Relaxed structures: SrV2P4O14

In SrV2P4O14, one P atom in 8 (site 1 of 2) was replaced by N, As or Sb. All runs used one cell of 42 atoms, in which the atoms and the lattice relaxed.

SrV2P4O14 (P-1), spin-polarized, relaxed in PBEsol:
{"group": "P-1", "cell": {"a": 4.813, "b": 7.117, "c": 7.831, "alpha": 90.0, "beta": 87.58, "gamma": 73.41}, "sites": [["O", "2i", 0.0885, 0.1985, 0.3505], ["O", "2i", 0.1205, 0.6496, 0.9171], ["O", "2i", 0.1779, 0.0951, 0.7072], ["O", "2i", 0.1971, 0.4435, 0.6479], ["O", "2i", 0.304, 0.4429, 0.2074], ["O", "2i", 0.3773, 0.8271, 0.4337], ["O", "2i", 0.4868, 0.2381, 0.8863], ["P", "2i", 0.0301, 0.3831, 0.2468], ["P", "2i", 0.3824, 0.2268, 0.703], ["Sr", "1a", 0, 0, 0], ["V", "1b", 0, 0, 0.5], ["V", "1e", 0.5, 0.5, 0]]}

N substituting for P (site 1 of 2) in SrV2P4O14 (P-1), 1 in 8, spin-polarized, relaxed in PBEsol:
42
Lattice="-2.8477 6.8539 0.0851 -4.4565 0.0336 7.7914 5.0756 0.0125 7.6902" pbc="T T T"
O -3.874 6.313 2.325
O 1.055 1.5 2.749
O 0.223 3.971 2.915
O -1.399 5.824 3.295
V 0.13 0.088 3.794
O -1.265 1.275 4.386
O -2.783 3.098 5.024
O -3.529 5.534 5.032
O 1.236 0.695 5.447
P -2.292 1.618 5.433
P 2.492 1.594 5.457
P 1.301 4.194 5.872
P -3.494 4.268 5.852
O -0.119 3.76 6.173
O -4.876 3.784 6.255
O 3.059 1.643 6.902
O -1.732 1.667 6.875
O -2.627 4.52 7.108
O 2.147 4.354 7.165
Sr 2.123 6.749 7.618
Sr 0.197 0.036 7.751
V -1.153 3.431 7.768
V -5.782 3.46 7.944
O 0.414 2.432 8.441
O -4.182 2.207 8.577
O -0.567 5.223 8.652
O -5.244 5.28 8.695
O -2.181 2.842 9.351
O 2.713 3.071 9.406
N -3.273 2.229 9.515
P 1.275 2.68 9.699
P 0.014 5.34 10.081
O -3.558 6.409 10.148
P -4.708 5.305 10.195
O 1.252 1.429 10.531
O 0.573 3.883 10.499
O -1.023 5.657 11.132
V -2.432 6.887 11.675
O -0.928 1.27 12.213
O -2.422 3.109 12.805
O -3.125 5.585 12.991
O 1.567 0.689 13.155

As substituting for P (site 1 of 2) in SrV2P4O14 (P-1), 1 in 8, spin-polarized, relaxed in PBEsol:
42
Lattice="-2.804 6.8442 -0.0526 -4.4852 -0.1656 7.8088 5.178 -0.0697 7.7465" pbc="T T T"
O -3.755 6.125 2.281
O 1.066 1.088 2.6
O 0.266 3.804 2.829
O -1.228 5.574 3.413
V -2.655 6.775 3.86
O -1.275 1.17 4.369
O -2.796 2.977 5.035
O 2.06 2.995 4.975
O -3.445 5.45 5.12
P -2.288 1.498 5.444
P 2.533 1.512 5.423
O 1.273 0.621 5.47
P 1.365 4.175 5.807
P -3.5 4.146 5.879
O -0.076 3.774 6.073
O -4.932 3.734 6.168
O 3.127 1.573 6.846
O -1.679 1.558 6.867
O 2.19 4.332 7.11
O -2.643 4.32 7.163
V -1.017 3.338 7.71
V 3.768 3.336 7.729
Sr 2.32 6.735 7.67
Sr 0.316 -0.105 7.804
O -4.339 2.199 8.287
O 0.559 2.31 8.31
O -0.374 5.116 8.581
O -5.289 5.002 8.712
O -1.829 2.938 9.408
O 2.812 2.871 9.358
P 1.369 2.476 9.621
As -3.394 2.421 9.692
P 0.178 5.142 10.029
P -4.704 5.094 10.14
O -3.459 6.009 10.071
O 1.257 1.181 10.387
O 0.675 3.664 10.444
O -0.859 5.473 11.072
V 0.517 -0.173 11.659
O -0.935 0.996 12.176
O -3.021 5.318 12.873
O 1.655 0.504 13.224

Sb substituting for P (site 1 of 2) in SrV2P4O14 (P-1), 1 in 8, spin-polarized, relaxed in PBEsol:
42
Lattice="-2.8052 6.9012 -0.0689 -4.565 -0.2186 7.6922 5.2579 -0.0577 7.6226" pbc="T T T"
V -1.402 3.435 -0.017
O -3.827 6.062 2.265
O 0.824 0.885 2.436
O 0.221 3.949 2.92
O -1.198 5.712 3.468
V -2.708 6.811 3.799
O -1.382 1.128 4.261
O -2.846 3.001 4.975
O -3.351 5.512 5.158
P 2.566 1.557 5.301
O 1.269 0.734 5.38
P -2.358 1.499 5.357
P 1.448 4.247 5.677
O -0.006 3.866 5.928
P -3.519 4.166 5.855
O -4.984 3.855 6.078
O -1.664 1.577 6.745
O 3.211 1.636 6.693
O 2.272 4.375 6.98
O -2.672 4.261 7.157
V -0.935 3.329 7.54
Sr 2.361 6.805 7.611
Sr 0.301 -0.121 7.662
O -4.443 2.191 8.056
O 0.71 2.32 8.056
O -0.341 5.089 8.405
O -5.442 4.981 8.635
O -1.511 2.806 9.211
O 2.891 2.825 9.224
P 1.43 2.451 9.417
Sb -3.331 2.428 9.601
P 0.193 5.1 9.864
O -3.553 6.036 9.87
P -4.806 5.138 10.039
O 1.234 1.136 10.157
O 0.724 3.625 10.261
O -0.864 5.451 10.885
V 0.499 -0.194 11.45
O -1.034 0.939 11.9
O -2.433 2.846 12.513
O -2.994 5.353 12.653
O 1.661 0.536 13.047
